Relaxed structures: Ba4PbTi5O15

Biaxial strain was applied to Ba4PbTi5O15 in the (001) plane. Positive strain is tensile. The atoms and the rest of the lattice relaxed, so that the only stress is the imposed one.

Ba4PbTi5O15 (P4/mmm), unstable to distortion according to a learned potential, relaxed in PBE (Quantum ESPRESSO):
{"group": "P4/mmm", "cell": {"a": 4.01, "c": 20.035}, "sites": [["Ba", "2g", 0, 0, 0.1983], ["Ba", "2g", 0, 0, 0.3995], ["O", "1c", 0.5, 0.5, 0], ["O", "2e", 0, 0.5, 0.5], ["O", "2h", 0.5, 0.5, 0.1985], ["O", "2h", 0.5, 0.5, 0.3995], ["O", "4i", 0, 0.5, 0.0978], ["O", "4i", 0, 0.5, 0.2989], ["Pb", "1a", 0, 0, 0], ["Ti", "1d", 0.5, 0.5, 0.5], ["Ti", "2h", 0.5, 0.5, 0.0978], ["Ti", "2h", 0.5, 0.5, 0.2989]]}

Ba4PbTi5O15 (P4/mmm), +0.75% biaxial strain in the (001) plane, relaxed in PBE (Quantum ESPRESSO):
{"group": "P4/mmm", "cell": {"a": 4.04, "c": 19.925}, "sites": [["Ba", "2g", 0, 0, 0.1983], ["Ba", "2g", 0, 0, 0.3995], ["O", "1c", 0.5, 0.5, 0], ["O", "2e", 0, 0.5, 0.5], ["O", "2h", 0.5, 0.5, 0.1985], ["O", "2h", 0.5, 0.5, 0.3995], ["O", "4i", 0, 0.5, 0.0977], ["O", "4i", 0, 0.5, 0.2989], ["Pb", "1a", 0, 0, 0], ["Ti", "1d", 0.5, 0.5, 0.5], ["Ti", "2h", 0.5, 0.5, 0.0978], ["Ti", "2h", 0.5, 0.5, 0.2989]]}

Ba4PbTi5O15 (P4/mmm), +1.5% biaxial strain in the (001) plane, relaxed in PBE (Quantum ESPRESSO):
{"group": "P4/mmm", "cell": {"a": 4.07, "c": 19.822}, "sites": [["Ba", "2g", 0, 0, 0.1983], ["Ba", "2g", 0, 0, 0.3995], ["O", "1c", 0.5, 0.5, 0], ["O", "2e", 0, 0.5, 0.5], ["O", "2h", 0.5, 0.5, 0.1985], ["O", "2h", 0.5, 0.5, 0.3995], ["O", "4i", 0, 0.5, 0.0976], ["O", "4i", 0, 0.5, 0.2989], ["Pb", "1a", 0, 0, 0], ["Ti", "1d", 0.5, 0.5, 0.5], ["Ti", "2h", 0.5, 0.5, 0.0978], ["Ti", "2h", 0.5, 0.5, 0.2989]]}

Ba4PbTi5O15 (P4/mmm), +2.25% biaxial strain in the (001) plane, relaxed in PBE (Quantum ESPRESSO):
{"group": "P4/mmm", "cell": {"a": 4.101, "c": 19.726}, "sites": [["Ba", "2g", 0, 0, 0.1982], ["Ba", "2g", 0, 0, 0.3995], ["O", "1c", 0.5, 0.5, 0], ["O", "2e", 0, 0.5, 0.5], ["O", "2h", 0.5, 0.5, 0.1985], ["O", "2h", 0.5, 0.5, 0.3995], ["O", "4i", 0, 0.5, 0.0976], ["O", "4i", 0, 0.5, 0.2989], ["Pb", "1a", 0, 0, 0], ["Ti", "1d", 0.5, 0.5, 0.5], ["Ti", "2h", 0.5, 0.5, 0.0978], ["Ti", "2h", 0.5, 0.5, 0.2989]]}

Ba4PbTi5O15 (P4/mmm), +2.25% biaxial strain in the (001) plane, other dimensions held, relaxed in PBE (Quantum ESPRESSO):
{"group": "P4/mmm", "cell": {"a": 4.101, "c": 20.035}, "sites": [["Ba", "2g", 0, 0, 0.1982], ["Ba", "2g", 0, 0, 0.3994], ["O", "1c", 0.5, 0.5, 0], ["O", "2e", 0, 0.5, 0.5], ["O", "2h", 0.5, 0.5, 0.1984], ["O", "2h", 0.5, 0.5, 0.3994], ["O", "4i", 0, 0.5, 0.0976], ["O", "4i", 0, 0.5, 0.2988], ["Pb", "1a", 0, 0, 0], ["Ti", "1d", 0.5, 0.5, 0.5], ["Ti", "2h", 0.5, 0.5, 0.0976], ["Ti", "2h", 0.5, 0.5, 0.2988]]}
